Relaxed structures: Al3PAs2

In Al3PAs2, every P atom was replaced by N or Sb. Each began in the structure of Al3PAs2, and the atoms and the lattice relaxed within its symmetry.

Al3SbAs2 (I-4m2), relaxed in r2SCAN+D3(BJ) (GPAW):
{"group": "I-4m2", "cell": {"a": 4.119, "c": 17.431}, "sites": [["Al", "2a", 0, 0, 0], ["Al", "4e", 0, 0, 0.3421], ["As", "4f", 0, 0.5, 0.0787], ["Sb", "2d", 0, 0.5, 0.75]]}
